Relaxed structures: RuPt2NiAl4

In RuPt2NiAl4, every Ru atom was replaced by Co, Cu or Rh. Each began in the structure of RuPt2NiAl4, and the atoms and the lattice relaxed within its symmetry.

CoPt2NiAl4 (Cmmm), relaxed in r2SCAN:
{"group": "Cmmm", "cell": {"a": 6.059, "b": 12.011, "c": 2.846}, "sites": [["Al", "8p", 0.2494, 0.3863, 0], ["Co", "2c", 0, 0.5, 0.5], ["Ni", "2d", 0, 0, 0.5], ["Pt", "4j", 0, 0.2519, 0.5]]}

CoPt2NiAl4 (Cmmm), relaxed in PBEsol:
{"group": "Cmmm", "cell": {"a": 6.056, "b": 12.004, "c": 2.838}, "sites": [["Al", "8p", 0.2481, 0.3864, 0], ["Co", "2c", 0, 0.5, 0.5], ["Ni", "2d", 0, 0, 0.5], ["Pt", "4j", 0, 0.2501, 0.5]]}

CuPt2NiAl4 (Cmmm), relaxed in r2SCAN:
{"group": "Cmmm", "cell": {"a": 6.048, "b": 11.849, "c": 2.987}, "sites": [["Al", "8p", 0.24, 0.1182, 0], ["Cu", "2c", 0, 0.5, 0.5], ["Ni", "2d", 0, 0, 0.5], ["Pt", "4j", 0, 0.2559, 0.5]]}

CuPt2NiAl4 (Cmmm), relaxed in PBEsol:
{"group": "Cmmm", "cell": {"a": 6.074, "b": 11.796, "c": 2.976}, "sites": [["Al", "8p", 0.2398, 0.1183, 0], ["Cu", "2c", 0, 0.5, 0.5], ["Ni", "2d", 0, 0, 0.5], ["Pt", "4j", 0, 0.2563, 0.5]]}

RhPt2NiAl4 (Cmmm), relaxed in r2SCAN:
{"group": "Cmmm", "cell": {"a": 6.061, "b": 12.129, "c": 2.927}, "sites": [["Al", "8p", 0.2392, 0.1177, 0], ["Ni", "2d", 0, 0, 0.5], ["Pt", "4j", 0, 0.2554, 0.5], ["Rh", "2c", 0, 0.5, 0.5]]}

RhPt2NiAl4 (Cmmm), relaxed in PBEsol:
{"group": "Cmmm", "cell": {"a": 6.064, "b": 12.126, "c": 2.912}, "sites": [["Al", "8p", 0.2391, 0.1177, 0], ["Ni", "2d", 0, 0, 0.5], ["Pt", "4j", 0, 0.2558, 0.5], ["Rh", "2c", 0, 0.5, 0.5]]}
